Relaxed structures: Sn3SiO8

Biaxial strain was applied to Sn3SiO8 in the (001) plane. Positive strain is tensile. Indices refer to the conventional cell of the ordered crystal (C2/m). On the tetragonal axes of the simpler crystal in which Si and Sn aren't told apart, (001) is of the type {100}. The atoms and the rest of the lattice relaxed, so that the only stress is the imposed one.

Sn3SiO8 (C2/m), -1% biaxial strain in the (001) plane, relaxed in r2SCAN (VASP):
{"group": "C2/m", "cell": {"a": 9.027, "b": 6.104, "c": 4.721, "beta": 90.01}, "sites": [["O", "4i", 0.1362, 0.5, 0.8346], ["O", "4i", 0.1475, 0, 0.7769], ["O", "8j", 0.0954, 0.22, 0.3231], ["Si", "2c", 0, 0, 0.5], ["Sn", "2d", 0, 0.5, 0.5], ["Sn", "4e", 0.25, 0.25, 0]]}

Sn3SiO8 (C2/m), -1% biaxial strain in the (001) plane, relaxed in PBEsol (VASP):
{"group": "C2/m", "cell": {"a": 9.034, "b": 6.119, "c": 4.734, "beta": 90.03}, "sites": [["O", "4i", 0.135, 0.5, 0.8371], ["O", "4i", 0.1476, 0, 0.7775], ["O", "8j", 0.0958, 0.2199, 0.3244], ["Si", "2c", 0, 0, 0.5], ["Sn", "2d", 0, 0.5, 0.5], ["Sn", "4e", 0.25, 0.25, 0]]}

Sn3SiO8 (C2/m), -0.5% biaxial strain in the (001) plane, relaxed in r2SCAN (VASP):
{"group": "C2/m", "cell": {"a": 9.073, "b": 6.134, "c": 4.695, "beta": 90.04}, "sites": [["O", "4i", 0.1375, 0.5, 0.8333], ["O", "4i", 0.1482, 0, 0.7755], ["O", "8j", 0.0943, 0.2202, 0.3214], ["Si", "2c", 0, 0, 0.5], ["Sn", "2d", 0, 0.5, 0.5], ["Sn", "4e", 0.25, 0.25, 0]]}

Sn3SiO8 (C2/m), -0.5% biaxial strain in the (001) plane, relaxed in PBEsol (VASP):
{"group": "C2/m", "cell": {"a": 9.079, "b": 6.15, "c": 4.707, "beta": 90.06}, "sites": [["O", "4i", 0.1364, 0.5, 0.8356], ["O", "4i", 0.1485, 0, 0.7756], ["O", "8j", 0.0944, 0.22, 0.3222], ["Si", "2c", 0, 0, 0.5], ["Sn", "2d", 0, 0.5, 0.5], ["Sn", "4e", 0.25, 0.25, 0]]}

Sn3SiO8 (C2/m), +0.5% biaxial strain in the (001) plane, relaxed in r2SCAN (VASP):
{"group": "C2/m", "cell": {"a": 9.164, "b": 6.196, "c": 4.642, "beta": 90.11}, "sites": [["O", "4i", 0.1398, 0.5, 0.8311], ["O", "4i", 0.1491, 0, 0.7732], ["O", "8j", 0.0925, 0.2205, 0.3183], ["Si", "2c", 0, 0, 0.5], ["Sn", "2d", 0, 0.5, 0.5], ["Sn", "4e", 0.25, 0.25, 0]]}

Sn3SiO8 (C2/m), +0.5% biaxial strain in the (001) plane, relaxed in PBEsol (VASP):
{"group": "C2/m", "cell": {"a": 9.17, "b": 6.212, "c": 4.653, "beta": 90.12}, "sites": [["O", "4i", 0.1387, 0.5, 0.8335], ["O", "4i", 0.1495, 0, 0.7733], ["O", "8j", 0.0926, 0.2204, 0.319], ["Si", "2c", 0, 0, 0.5], ["Sn", "2d", 0, 0.5, 0.5], ["Sn", "4e", 0.25, 0.25, 0]]}

Sn3SiO8 (C2/m), +1% biaxial strain in the (001) plane, relaxed in r2SCAN (VASP):
{"group": "C2/m", "cell": {"a": 9.209, "b": 6.227, "c": 4.616, "beta": 90.15}, "sites": [["O", "4i", 0.1409, 0.5, 0.8301], ["O", "4i", 0.1494, 0, 0.7723], ["O", "8j", 0.0918, 0.2208, 0.3169], ["Si", "2c", 0, 0, 0.5], ["Sn", "2d", 0, 0.5, 0.5], ["Sn", "4e", 0.25, 0.25, 0]]}

Sn3SiO8 (C2/m), +1% biaxial strain in the (001) plane, relaxed in PBEsol (VASP):
{"group": "C2/m", "cell": {"a": 9.216, "b": 6.243, "c": 4.626, "beta": 90.15}, "sites": [["O", "4i", 0.1397, 0.5, 0.8326], ["O", "4i", 0.1498, 0, 0.7725], ["O", "8j", 0.0918, 0.2206, 0.3177], ["Si", "2c", 0, 0, 0.5], ["Sn", "2d", 0, 0.5, 0.5], ["Sn", "4e", 0.25, 0.25, 0]]}

Sn3SiO8 (C2/m), +1% biaxial strain in the (001) plane, other dimensions held, relaxed in r2SCAN (VASP):
{"group": "C2/m", "cell": {"a": 9.209, "b": 6.227, "c": 4.668, "beta": 90.08}, "sites": [["O", "4i", 0.1406, 0.5, 0.83], ["O", "4i", 0.1495, 0, 0.7736], ["O", "8j", 0.0921, 0.2206, 0.3183], ["Si", "2c", 0, 0, 0.5], ["Sn", "2d", 0, 0.5, 0.5], ["Sn", "4e", 0.25, 0.25, 0]]}

Sn3SiO8 (C2/m), +1% biaxial strain in the (001) plane, other dimensions held, relaxed in PBEsol (VASP):
{"group": "C2/m", "cell": {"a": 9.216, "b": 6.243, "c": 4.68, "beta": 90.09}, "sites": [["O", "4i", 0.1395, 0.5, 0.8323], ["O", "4i", 0.15, 0, 0.7736], ["O", "8j", 0.0921, 0.2203, 0.3189], ["Si", "2c", 0, 0, 0.5], ["Sn", "2d", 0, 0.5, 0.5], ["Sn", "4e", 0.25, 0.25, 0]]}
